Relaxed structures: Ta7Cr6

The outermost plane of Cr on both faces of a (10-11) film of Ta7Cr6 was replaced by Fe, Co or W. The film has 26 atoms in its cell. They relaxed, at the in-plane lattice that an earlier step gave it.

A (10-11) film of Ta7Cr6, about 8 Å thick, relaxed in PBEsol:
26
Lattice="9.6733 0 0 -1.2482 4.7529 0 0 0 21.0165" pbc="T T F"
Ta 3.855 1.012 6.787
Cr 1.957 3.054 6.819
Ta 1.116 0.293 7.077
Ta 4.301 3.67 7.822
Cr 7.894 0.532 7.968
Cr 7.137 3.415 7.968
Ta -0.071 2.522 8.225
Cr 2.424 1.878 8.883
Cr 1.786 4.309 8.883
Ta 5.218 1.37 9.169
Ta 0.417 0.11 9.891
Cr 7.912 2.078 10.091
Ta 6.112 4.145 10.326
Ta 3.561 3.476 10.691
Cr 3.009 0.79 10.926
Ta 0.831 2.759 11.126
Ta 5.703 1.498 11.848
Cr 8.497 0.991 12.134
Cr 7.887 3.312 12.134
Ta 1.319 0.347 12.791
Cr 3.028 2.336 13.049
Cr 2.537 4.206 13.049
Ta 5.372 3.951 13.194
Ta 0.132 2.575 13.94
Ta 7.067 1.856 14.23
Cr 7.717 4.567 14.197

A (10-11) film of Ta7Cr6, about 8 Å thick, with Fe for the outermost Cr, spin-polarized, relaxed in PBEsol:
26
Lattice="9.6733 0 0 -1.2482 4.7529 0 0 0 20.4431" pbc="T T F"
Ta 3.764 0.988 6.532
Fe 1.973 3.058 6.482
Ta 1.048 0.275 6.766
Ta 4.302 3.67 7.558
Cr 7.894 0.557 7.705
Cr 7.149 3.393 7.705
Ta -0.039 2.53 7.931
Cr 2.411 1.866 8.606
Cr 1.768 4.312 8.606
Ta 5.229 1.373 8.872
Ta 0.414 0.109 9.602
Cr 7.889 2.072 9.772
Ta 6.109 4.145 10.036
Ta 3.564 3.476 10.407
Cr 3.033 0.796 10.671
Ta 0.834 2.759 10.842
Ta 5.692 1.495 11.571
Cr 8.511 1.002 11.837
Cr 7.905 3.309 11.837
Ta 1.287 0.338 12.512
Cr 3.027 2.311 12.738
Cr 2.524 4.227 12.738
Ta 5.371 3.951 12.886
Ta 0.2 2.593 13.677
Ta 7.158 1.88 13.912
Fe 7.701 4.563 13.961

A (10-11) film of Ta7Cr6, about 8 Å thick, with Co for the outermost Cr, spin-polarized, relaxed in PBEsol:
26
Lattice="9.6733 0 0 -1.2482 4.7529 0 0 0 20.4431" pbc="T T F"
Ta 3.704 0.973 6.546
Co 2.07 3.084 6.551
Ta 0.989 0.26 6.781
Ta 4.318 3.674 7.563
Cr 7.879 0.578 7.725
Cr 7.146 3.367 7.725
Ta -0.011 2.537 7.893
Cr 2.408 1.842 8.624
Cr 1.755 4.332 8.624
Ta 5.238 1.376 8.86
Ta 0.413 0.109 9.609
Cr 7.881 2.07 9.742
Ta 6.104 4.143 10.039
Ta 3.569 3.478 10.404
Cr 3.04 0.798 10.701
Ta 0.835 2.76 10.834
Ta 5.683 1.492 11.583
Cr 8.513 1.026 11.819
Cr 7.919 3.289 11.819
Ta 1.259 0.331 12.55
Cr 3.043 2.29 12.718
Cr 2.527 4.254 12.718
Ta 5.356 3.947 12.88
Ta 0.26 2.608 13.662
Ta 7.218 1.895 13.897
Co 7.603 4.537 13.892

A (10-11) film of Ta7Cr6, about 8 Å thick, with W for the outermost Cr, relaxed in PBEsol:
26
Lattice="9.6733 0 0 -1.2482 4.7529 0 0 0 20.4431" pbc="T T F"
W 1.936 3.049 6.32
Ta 3.875 1.018 6.458
Ta 1.114 0.293 6.744
Ta 4.319 3.675 7.55
Cr 7.899 0.545 7.696
Cr 7.148 3.406 7.696
Ta -0.075 2.521 7.954
Cr 2.425 1.871 8.591
Cr 1.783 4.315 8.591
Ta 5.225 1.372 8.881
Ta 0.416 0.109 9.601
Cr 7.909 2.077 9.813
Ta 6.114 4.146 10.047
Ta 3.56 3.475 10.396
Cr 3.012 0.791 10.63
Ta 0.832 2.759 10.842
Ta 5.697 1.496 11.562
Cr 8.497 0.997 11.852
Cr 7.89 3.306 11.852
Ta 1.323 0.347 12.489
Cr 3.022 2.323 12.748
Cr 2.526 4.215 12.748
Ta 5.354 3.946 12.893
Ta 0.134 2.575 13.7
Ta 7.046 1.85 13.985
W 7.737 4.572 14.123
